Relaxed structures: OsSi2

In OsSi2, one Os atom in 8 (site 2 of 2) was replaced by Mn, Ru or Rh. All runs used one cell of 24 atoms, in which the atoms and the lattice relaxed.

OsSi2 (Cmce), relaxed in r2SCAN:
{"group": "Cmce", "cell": {"a": 10.171, "b": 8.107, "c": 8.222}, "sites": [["Os", "8d", 0.2155, 0, 0], ["Os", "8f", 0, 0.189, 0.1828], ["Si", "16g", 0.127, 0.0519, 0.7246], ["Si", "16g", 0.1279, 0.2225, 0.4423]]}

OsSi2 (Cmce), relaxed in PBEsol:
{"group": "Cmce", "cell": {"a": 10.123, "b": 8.108, "c": 8.207}, "sites": [["Os", "8d", 0.2144, 0, 0], ["Os", "8f", 0, 0.1877, 0.1816], ["Si", "16g", 0.1268, 0.0528, 0.7237], ["Si", "16g", 0.1284, 0.2221, 0.441]]}

Mn substituting for Os (site 2 of 2) in OsSi2 (Cmce), 1 in 8, spin-polarized, relaxed in r2SCAN:
24
Lattice="5.0666 -4.044 0.0056 5.0666 4.044 -0.0056 0 -0.0114 8.1955" pbc="T T T"
Os 2.183 0.005 0.012
Os 7.95 0.005 0.012
Si 3.767 1.806 0.482
Si 6.367 1.806 0.482
Mn 5.067 -2.546 1.479
Si 3.796 -0.449 1.833
Si 6.338 -0.449 1.833
Si 1.259 -0.392 2.252
Si 8.875 -0.392 2.252
Os 5.067 1.517 2.594
Si 3.786 -2.254 3.601
Si 6.347 -2.254 3.601
Os 2.88 -0.006 4.091
Os 7.253 -0.006 4.091
Si 3.767 2.239 4.566
Si 6.366 2.239 4.566
Os 5.067 -1.537 5.591
Si 1.289 0.418 5.943
Si 8.844 0.418 5.943
Si 3.777 0.415 6.354
Si 6.356 0.415 6.354
Os 5.067 2.511 6.699
Si 3.801 -1.817 7.759
Si 6.332 -1.817 7.759

Mn substituting for Os (site 2 of 2) in OsSi2 (Cmce), 1 in 8, spin-polarized, relaxed in PBEsol:
24
Lattice="5.0413 -4.0416 0.0059 5.0413 4.0416 -0.0059 0 -0.012 8.179" pbc="T T T"
Os 2.158 0.006 0.012
Os 7.925 0.006 0.012
Si 3.743 1.801 0.493
Si 6.339 1.801 0.493
Mn 5.041 -2.55 1.472
Si 3.778 -0.464 1.822
Si 6.304 -0.464 1.822
Si 1.25 -0.394 2.253
Si 8.833 -0.394 2.253
Os 5.041 1.506 2.597
Si 3.763 -2.256 3.578
Si 6.319 -2.256 3.578
Os 2.877 -0.006 4.083
Os 7.206 -0.006 4.083
Si 3.743 2.241 4.565
Si 6.34 2.241 4.565
Os 5.041 -1.526 5.571
Si 1.281 0.427 5.922
Si 8.802 0.427 5.922
Si 3.759 0.421 6.349
Si 6.324 0.421 6.349
Os 5.041 2.519 6.695
Si 3.779 -1.815 7.74
Si 6.304 -1.815 7.74

Ru substituting for Os (site 2 of 2) in OsSi2 (Cmce), 1 in 8, relaxed in r2SCAN:
24
Lattice="5.0847 -4.0516 0.0009 5.0847 4.0516 -0.0009 0 -0.0019 8.2163" pbc="T T T"
Os 2.194 0 0.001
Os 7.975 0 0.001
Si 3.783 1.805 0.476
Si 6.386 1.805 0.476
Ru 5.085 -2.522 1.502
Si 3.798 -0.425 1.844
Si 6.371 -0.425 1.844
Si 1.289 -0.413 2.259
Si 8.88 -0.413 2.259
Os 5.085 1.532 2.607
Si 3.788 -2.252 3.63
Si 6.382 -2.252 3.63
Os 2.895 -0.003 4.107
Os 7.274 -0.003 4.107
Si 3.783 2.248 4.581
Si 6.387 2.248 4.581
Os 5.085 -1.533 5.609
Si 1.293 0.419 5.955
Si 8.877 0.419 5.955
Si 3.793 0.419 6.37
Si 6.376 0.419 6.37
Os 5.085 2.52 6.715
Si 3.789 -1.808 7.749
Si 6.38 -1.808 7.749

Ru substituting for Os (site 2 of 2) in OsSi2 (Cmce), 1 in 8, relaxed in PBEsol:
24
Lattice="5.0608 -4.0516 0.0005 5.0608 4.0516 -0.0005 0 -0.001 8.1999" pbc="T T T"
Os 2.173 0 0.002
Os 7.948 0 0.002
Si 3.76 1.802 0.485
Si 6.361 1.802 0.485
Ru 5.061 -2.532 1.49
Si 3.782 -0.433 1.833
Si 6.339 -0.433 1.833
Si 1.281 -0.419 2.262
Si 8.841 -0.419 2.262
Os 5.061 1.522 2.61
Si 3.765 -2.255 3.613
Si 6.357 -2.255 3.613
Os 2.892 -0.002 4.099
Os 7.229 -0.002 4.099
Si 3.76 2.251 4.581
Si 6.362 2.251 4.581
Os 5.061 -1.521 5.589
Si 1.285 0.428 5.935
Si 8.837 0.428 5.935
Si 3.777 0.428 6.365
Si 6.344 0.428 6.365
Os 5.061 2.531 6.711
Si 3.767 -1.805 7.725
Si 6.355 -1.805 7.725

Rh substituting for Os (site 2 of 2) in OsSi2 (Cmce), 1 in 8, relaxed in r2SCAN:
24
Lattice="5.111 -4.0589 -0.0103 5.111 4.0589 0.0103 0 0.0207 8.2224" pbc="T T T"
Si 3.799 1.811 0.464
Si 6.423 1.811 0.464
Rh 5.111 -2.476 1.512
Si 3.81 -0.39 1.849
Si 6.412 -0.39 1.849
Si 1.304 -0.389 2.247
Si 8.918 -0.389 2.247
Os 5.111 1.564 2.6
Si 3.786 -2.24 3.658
Si 6.436 -2.24 3.658
Os 2.912 0.012 4.115
Os 7.31 0.012 4.115
Si 3.803 2.267 4.584
Si 6.419 2.267 4.584
Os 5.111 -1.535 5.611
Si 1.307 0.422 5.966
Si 8.915 0.422 5.966
Si 3.822 0.429 6.37
Si 6.4 0.429 6.37
Os 5.111 2.535 6.714
Si 3.798 -1.821 7.755
Si 6.424 -1.821 7.755
Os 2.236 -0.01 8.217
Os 7.986 -0.01 8.217

Rh substituting for Os (site 2 of 2) in OsSi2 (Cmce), 1 in 8, relaxed in PBEsol:
24
Lattice="5.0823 -4.0612 -0.0094 5.0823 4.0612 0.0094 0 0.0191 8.2035" pbc="T T T"
Si 3.772 1.806 0.48
Si 6.393 1.806 0.48
Rh 5.082 -2.494 1.484
Si 3.79 -0.407 1.839
Si 6.375 -0.407 1.839
Si 1.292 -0.404 2.254
Si 8.872 -0.404 2.254
Os 5.082 1.546 2.606
Si 3.757 -2.243 3.634
Si 6.407 -2.243 3.634
Os 2.908 0.015 4.108
Os 7.257 0.015 4.108
Si 3.775 2.272 4.587
Si 6.39 2.272 4.587
Os 5.082 -1.523 5.584
Si 1.297 0.433 5.943
Si 8.868 0.433 5.943
Si 3.801 0.439 6.365
Si 6.364 0.439 6.365
Os 5.082 2.548 6.713
Si 3.77 -1.815 7.719
Si 6.395 -1.815 7.719
Os 2.206 -0.01 8.201
Os 7.958 -0.01 8.201
